HfPdSi (P21/m)

The starting structure is a calculated one from the Alexandria database (agm005682858).

The geometry is from r2SCAN (our DFT code, 500 eV cutoff) under symmetry constraints. Single-point runs followed with the hybrid HSE06 (our DFT code) and the hybrid HSE12s (our DFT code). Values from the machine-learned potential MACE-MPA-0 follow a separate relaxation.

Computing times, on virtual CPUs of a shared AMD EPYC server
Method | k-points | One run
r2SCAN (our DFT code) | 5×8×3 | 2.3 min on 2 CPUs
r2SCAN (VASP) | 5×8×3 | not given
r2SCAN+D3(BJ) (our DFT code) | 5×8×3 | 2.6 min on 2 CPUs
mBEEF (VASP) | 5×8×3 | not given
HSE06 (our DFT code) | 5×8×3 | 3.1 min on 12 CPUs
HSE12s (our DFT code) | 5×8×3 | 2.2 min on 12 CPUs
MACE-MPA-0 | n/a | under 1 s on 1 CPU
One run is the wall time to compute the 18-atom cell from scratch, at fixed geometry with those k-points, plus any analysis of its bands, orbitals and charges, which differs between methods.

HSE06 tends to make a metal's bands too wide and its moments too large, so a GGA is often nearer to measurement. HSE12s tends to make a metal's bands too wide and its moments too large, so a GGA is often nearer to measurement. HSE12s is a refit of the screened hybrid HSE06, with more exact exchange of half the range. The density of states is a broadened average over interpolated bands, and can be 20% or more from the value at the Fermi level itself.

The crystal is monoclinic (P21/m). Its primitive cell in POSCAR format:
HfPdSi
1.0
6.5724 0 0.0021
0 3.9004 0
-0.0082 0 11.2655
Si Pd Hf
6 6 6
Direct
0.2425 0.75 0.4149
0.7575 0.25 0.5851
0.2677 0.75 0.7498
0.7323 0.25 0.2502
0.7575 0.75 0.916
0.2425 0.25 0.084
0.0072 0.75 0.5912
0.9928 0.25 0.4088
0.145 0.75 0.9587
0.855 0.25 0.0413
0.6327 0.75 0.7056
0.3673 0.25 0.2944
0.0231 0.75 0.2085
0.9769 0.25 0.7915
0.5284 0.75 0.1209
0.4716 0.25 0.8791
0.6553 0.75 0.4214
0.3447 0.25 0.5786

Property | Method and value
Formation energy (eV/atom) | r2SCAN gives −0.975, MACE-MPA-0 gives −0.938
Volume per atom (Å³) | r2SCAN gives 16.04, MACE-MPA-0 gives 16.21
Bulk modulus (GPa) | MACE-MPA-0 gives 176
Density of states within 0.4 eV of E_F (states/eV per atom) | r2SCAN gives 0.28, HSE06 gives 0.20, HSE12s gives 0.22

It has no band gap in r2SCAN. It has none in HSE06 or HSE12s either.

At 0 K, MACE-MPA-0 finds no imaginary vibration in a supercell of 72 atoms.